Crystal record: Ti2Si2N4SO (Cm)

Ti2Si2N4SO was built from GeSiN2O (Cm; itself made from Si2N2O by substitution) by replacing Ge by Ti, then replacing 50% of the O by S in an ordered pattern.

How was it computed?
The geometry is from PBE (VASP, 520 eV cutoff) under symmetry constraints. Single-point runs followed with the hybrid PBE0 (VASP). Values from the machine-learned potential SevenNet-0+D3(BJ) follow a separate relaxation.

Computing times, on virtual CPUs of a shared server
Method | k-points | One run
PBE (VASP) | 5×5×5 | not given
rSCAN (Quantum ESPRESSO) | 5×5×5 | 4.7 min on 8 CPUs
PBE0 (VASP) | 3×3×3 | not given
SevenNet-0+D3(BJ) | n/a | under 1 s on 1 CPU
One run is the wall time to compute the 10-atom cell from scratch, at fixed geometry with those k-points, plus any analysis of its bands, orbitals and charges, which differs between methods.

An atom moved by 0.8 Å as the cell relaxed, so its bonds may not be those that it was built with. The PBE0 k-mesh misses a band edge, which was reached by a step of 0.10 eV along the PBE bands. The formation energy's elemental references include the S8 molecule.

Where are the atoms?
{"space_group": "Cm (No. 8)", "abc_angstrom": [5.336, 9.855, 5.192], "angles": [90, 99.57, 90], "sites": [["N", "4b", 0.0218, 0.2573, 0.6201], ["N", "4b", 0.3666, 0.3095, 0.1088], ["S", "2a", 0.3748, 0, 0.1487], ["O", "2a", 0.8129, 0, 0.7049], ["Si", "4b", 0.3049, 0.3359, 0.7769], ["Ti", "4b", 0.2128, 0.1877, 0.3101]]}

What does the calculation predict?
Property | PBE | PBE0 | SevenNet-0+D3(BJ)
Band gap (eV) | 1.97 | 3.79 | n/a
Formation energy (eV/atom) | −1.367 | n/a | −1.496
Volume per atom (Å³) | 13.46 | n/a | 12.94
Mean static permittivity | 15.4 | n/a | n/a

In PBE the gap is indirect; the valence edge is mainly N p; the conduction edge is mainly Ti d.

What is known of its stability?
At 0 K, PBE finds no imaginary vibration at the zone centre.